Trigonal PbLi6Sc from first principles

PbLi6Sc was derived from NaLi6Sc (R-3m; itself made from CaZn3 by substitution) by replacing Na by Pb.

Structure relaxed by PBEsol in the program VASP. Also run on that structure: LAK (VASP). Relaxed separately: the machine-learned potential PET-OMat-S.

Computing times, on virtual CPUs of a shared server
Method | k-points | One run
PBEsol (VASP) | 8×8×8 | 3.1 min on 2 CPUs
LAK (VASP) | 8×8×8 | 9.5 min on 2 CPUs
PET-OMat-S | n/a | under 1 s on 1 CPU
One run is the wall time to compute the 8-atom cell from scratch, at fixed geometry with those k-points, plus any analysis of its bands, orbitals and charges, which differs between methods.

The density of states is a broadened average over interpolated bands, and can be 20% or more from the value at the Fermi level itself.

data_PbLi6Sc
_symmetry_space_group_name_H-M 'R-3m'
_symmetry_Int_Tables_number 166
_cell_length_a 4.781
_cell_length_b 4.781
_cell_length_c 23.216
_cell_angle_alpha 90
_cell_angle_beta 90
_cell_angle_gamma 120
loop_
_atom_site_label
_atom_site_fract_x
_atom_site_fract_y
_atom_site_fract_z
Li1 0 0 0.2483
Li2 0 0 0.3788
Li3 0 0 0.1323
Pb1 0 0 0.5
Sc1 0 0 0

Property | Method and value
Formation energy (eV/atom) | PBEsol gives −0.029, PET-OMat-S gives −0.036
Volume per atom (Å³) | PBEsol gives 19.15, PET-OMat-S gives 19.75
Bulk modulus (GPa) | PET-OMat-S gives 23
Density of states at E_F (states/eV per atom) | PBEsol gives 0.77, LAK gives 0.66
Highest phonon at Γ (cm⁻¹) | PET-OMat-S gives 344

It has no band gap in PBEsol, and the states at the Fermi level are mainly Sc d.

At 0 K, local-orbital PBE in the program SIESTA finds almost no stiffness against one strain.